Relaxed structures: Fe4Co

Films of Fe4Co with (100) faces were cut to different thicknesses. Each has the bulk's composition, and bare surfaces. Indices refer to the conventional cell of the ordered crystal (C2/m). On the cubic axes of the simpler crystal in which Fe and Co aren't told apart, (100) is of the type {211}. The in-plane lattice was held at the bulk's, and all atoms relaxed.

Fe4Co (C2/m), relaxed in PBEsol (GPAW) (doubtful):
{"group": "C2/m", "cell": {"a": 8.014, "b": 2.416, "c": 5.921, "beta": 119.44}, "sites": [["Co", "2c", 0, 0, 0.5], ["Fe", "4i", 0.0994, 0.5, 0.9004], ["Fe", "4i", 0.1985, 0, 0.2967]]}

The (100) surface of Fe4Co (C2/m), 3.5 Å film, relaxed in PBEsol (GPAW) (doubtful):
5
Lattice="5.9208 0 0 0 2.4165 0 0 0 15.754" pbc="T T F"
Fe 2.97 1.208 6.623
Fe 1.064 0 7.208
Co 4.931 1.208 7.877
Fe 2.876 0 8.546
Fe 0.97 1.208 9.131

The (100) surface of Fe4Co (C2/m), 6.9 Å film, relaxed in PBEsol (GPAW) (doubtful):
10
Lattice="5.9208 0 0 0 2.4165 0 0 0 19.2264" pbc="T T F"
Fe 2.838 1.208 6.597
Fe 0.983 0 7.298
Co 4.91 1.208 7.803
Fe 2.966 0 8.542
Fe 0.995 1.208 9.323
Fe 4.916 0 9.903
Fe 2.945 1.208 10.684
Co 1.001 0 11.424
Fe 4.928 1.208 11.928
Fe 3.073 0 12.63

The (100) surface of Fe4Co (C2/m), 10.4 Å film, relaxed in PBEsol (GPAW) (doubtful):
15
Lattice="5.9208 0 0 0 2.4165 0 0 0 22.6987" pbc="T T F"
Fe 2.889 1.208 6.586
Fe 1.01 0 7.248
Co 4.92 1.208 7.829
Fe 2.947 0 8.556
Fe 0.992 1.208 9.25
Fe 4.92 0 9.933
Fe 2.958 1.208 10.68
Co 0.98 0 11.349
Fe 4.924 1.208 12.019
Fe 2.961 0 12.766
Fe 0.968 1.208 13.448
Fe 4.935 0 14.143
Co 2.962 1.208 14.87
Fe 0.951 0 15.451
Fe 4.992 1.208 16.112
